Crystal record: CaMgY4O8 (Amm2)

CaMgY4O8 was modelled from CaY2O4 (Cmcm) by replacing 50% of the Ca by Mg in an ordered pattern.

We optimised the atoms and lattice with plane-wave r2SCAN in our DFT code, keeping the symmetry. We then ran the hybrid HSE06 (Quantum ESPRESSO) on the result. For comparison we relaxed it with PBEsol (our DFT code).

Computing times, on virtual CPUs of a shared AMD EPYC server
Method | k-points | One run
r2SCAN (our DFT code) | 8×8×2 | 1.9 min on 1 CPU
PBEsol (our DFT code) | 8×8×2 | 62 s on 1 CPU
r2SCAN+D3(BJ) (our DFT code) | 8×8×2 | 51 s on 1 CPU
HSE06 (Quantum ESPRESSO) | 4×4×1 | not given
r2SCANh+SOC (our DFT code) | 4×4×1 | 4 min on 2 CPUs
HSE06+BSE (VASP) | 7×7×2 | not given
One run is the wall time to compute the 14-atom cell from scratch, at fixed geometry with those k-points, plus any analysis of its bands, orbitals and charges, which differs between methods. The time of a method with +BSE in its name includes its semilocal bands and screening, but not the run whose gap it borrows.

A machine-learned potential finds that this structure, once disturbed, distorts and gains at least 39 meV per atom.

Property | Method and value
Band gap (eV) | r2SCAN gives 3.76, HSE06 gives 4.75, PBEsol gives 3.18
Formation energy (eV/atom) | r2SCAN gives −3.486, PBEsol gives −3.281
Volume per atom (Å³) | r2SCAN gives 13.65, PBEsol gives 13.43
Harmonic-mean electron mass (m_e) | r2SCAN gives 0.882, PBEsol gives 0.890
Long-wavelength refractive index | r2SCAN gives 1.96, PBEsol gives 2.05

In r2SCAN the gap is indirect; the valence edge is mainly O p; the conduction edge is mainly Y d. mTASK in the program VASP has no result, as it failed a test of convergence. Excitons were added by the Bethe-Salpeter equation (HSE06+BSE, in VASP), on PBEsol bands moved rigidly to the gap of HSE06. The equation's k-mesh and limited bands can put its refractive index 5% off, or 10% near the absorption edge. HSE06's gap is often 1 to 3 eV too narrow in a wide-gap crystal, and about 1 eV in a thin film, which puts the excitons too low by as much, and an index up to 15% too high. In HSE06+BSE, the mean refractive index at 589 nm is 2.07.

At 0 K, r2SCAN finds it unstable, with imaginary vibration at the zone centre (down to 79i cm⁻¹).

The crystal is orthorhombic, Amm2 (No. 38), with a = 10.809 Å, b = 3.255 Å, c = 10.865 Å. Its sites are O 4c (0.2495, 0, 0.9969), 2b (1/2, 0, 0.4867), 2a (0, 0, 0.5341), 4c (0.1393, 0, 0.2685), 4c (0.3697, 0, 0.7307); Mg 2b (1/2, 0, 0.1057); Ca 2a (0, 0, 0.8864); Y 4c (0.3291, 0, 0.3668), 4c (0.1776, 0, 0.6307). Ca has 6 O at 2.29 to 2.56 Å; Y has 6 O at 2.19 to 2.34 Å.